Crystal record: LaZrAu2Ge2 (P-3m1)

This crystal was modelled from LaZrNi2Ge2 (P-3m1) by replacing Ni by Au.

How was it computed?
r2SCAN: meta-GGA DFT, gave the structure
HSE06: hybrid DFT, relaxed for itself
PBEsol: plane-wave DFT, relaxed for itself
SevenNet-0: machine-learned potential, relaxed for itself

Computing times, on virtual CPUs of a shared Intel Xeon server
Method | k-points | One run
r2SCAN | 11×11×5 | 4.2 min on 1 CPU
PBEsol | 11×11×5 | 2.5 min on 1 CPU
r2SCAN (second run) | 11×11×5 | 1.7 min on 1 CPU
HSE06 | 9×9×4 | 3.1 min on 6 CPUs
SevenNet-0 | n/a | under 1 s on 1 CPU
One run is the wall time to compute the 6-atom cell from scratch, at fixed geometry with those k-points, plus any analysis of its bands, orbitals and charges, which differs between methods.

HSE06 tends to make a metal's bands too wide and its moments too large, so a GGA is often nearer to measurement. The density of states is a broadened average over interpolated bands, and can be 20% or more from the value at the Fermi level itself.

What does the calculation predict?
Property | r2SCAN | HSE06 | PBEsol | SevenNet-0
Formation energy (eV/atom) | −0.751 | −0.749 | −0.738 | −0.767
Volume per atom (Å³) | 21.36 | 21.12 | 20.57 | 21.62
Bulk modulus (GPa) | n/a | 105 | n/a | 98
Density of states at E_F (states/eV per atom) | 0.68 | 0.48 | 0.63 | n/a
Shear modulus (GPa) | n/a | 43 | n/a | 16
Debye temperature from elasticity (K) | n/a | 250 | n/a | 154
Highest phonon at Γ (cm⁻¹) | 203 | 198 | 202 | 179

It has no band gap in r2SCAN. It has none in HSE06 either.

What is known of its stability?
At 0 K, r2SCAN finds a vibration that is very soft or unstable.

Where are the atoms?
The crystal is trigonal (P-3m1). Its primitive cell in POSCAR format:
LaZrAu2Ge2
1.0
4.3693 0 0
-2.1846 3.7839 0
0 0 7.7507
Au Ge Zr La
2 2 1 1
Direct
0.3333 0.6667 0.3082
0.6667 0.3333 0.6918
0.3333 0.6667 0.7466
0.6667 0.3333 0.2534
0 0 0.5
0 0 0